Computed properties of Al3B2As5 (Imm2)

This crystal was built from Al3B2P5 (Imm2; itself made from AlP by substitution) by replacing P by As.

The geometry is from r2SCAN (our DFT code, 500 eV cutoff) under symmetry constraints. Single-point runs followed with the hybrid HSE06 (our DFT code). Values from PBEsol (our DFT code) follow a separate relaxation.

Computing times, on virtual CPUs of a shared AMD EPYC server
Method | k-points | One run
r2SCAN (our DFT code) | 7×7×7 | 2.4 min on 1 CPU
PBEsol (our DFT code) | 7×7×7 | 97 s on 1 CPU
mBJ (VASP) | 7×7×7 | not given
TASK (GPAW) | 7×7×7 | not given
HSE06 (our DFT code) | 4×4×4 | 75 s on 2 CPUs
r2SCANh (our DFT code) | 4×4×4 | 1.7 min on 2 CPUs
One run is the wall time to compute the 10-atom cell from scratch, at fixed geometry with those k-points, plus any analysis of its bands, orbitals and charges, which differs between methods.

For the thermal conductivity, force constants were fitted to randomly displaced supercells, with k-meshes of their own, for the phonons' Boltzmann equation with three-phonon, four-phonon and isotope scattering. The crystal is perfect, ordered and at its 0 K volume, and conduction and scattering by electrons are left out. With r2SCAN or PBEsol, half of about 90 measured crystals came within a fifth and nine in ten within a factor of 2, not counting the softest and most anharmonic, for which no value is given. A random alloy can conduct several times less than an ordered one, and tens of times less if its masses differ widely. A learned potential lacks long-range dipole forces, and is typically 10 to 25% from DFT.

The crystal is orthorhombic (Imm2). Its primitive cell in POSCAR format:
Al3B2As5
1.0
-3.7377 0 0
0 0 -5.2989
1.8688 -9.5672 -2.6494
B Al As
2 3 5
Direct
0.7081 0.2771 0.4162
0.2919 0.6932 0.5838
0.1113 0.8887 0.2226
0.8887 0.1113 0.7774
0.5 0.506 0
0.6135 0.1704 0.2269
0.2117 0.4985 0.4235
0.7883 0.922 0.5765
0.3865 0.3973 0.7731
0 0.7855 0

At 0 K, r2SCAN finds no imaginary vibration at the zone centre.

Method | Band gap (eV) | Formation energy (eV/atom) | Volume per atom (Å³) | Mean lattice thermal conductivity at 300 K (W/(m K))
r2SCAN | 0.92 | −0.261 | 18.95 | 42.9
HSE06 | 1.24 | n/a | n/a | n/a
PBEsol | 0.37 | −0.128 | 18.77 | 32.3

In r2SCAN the valence edge is mainly As p. The cohesive energies that follow leave out zero-point motion and spin-orbit coupling. Auxiliary-field quantum Monte Carlo (AFQMC, in our DFT code with VASP) gives a cohesive energy of 4.03 ± 0.06 eV/atom at the r2SCAN geometry, while PBEsol gives 4.31, r2SCAN gives 4.01, Hartree-Fock gives 2.31 and the RPA on Hartree-Fock's orbitals gives 3.65.